Relaxed structures: HfZrC2

In HfZrC2, every Hf atom was replaced by Ti or Nb. Each began in the structure of HfZrC2, and the atoms and the lattice relaxed within its symmetry.

TiZrC2 (P4/mmm), held on the lattice of HfZrC2, relaxed in PBEsol (GPAW):
{"group": "P4/mmm", "cell": {"a": 3.282, "c": 4.639}, "sites": [["C", "1b", 0, 0, 0.5], ["C", "1c", 0.5, 0.5, 0], ["Ti", "1d", 0.5, 0.5, 0.5], ["Zr", "1a", 0, 0, 0]]}
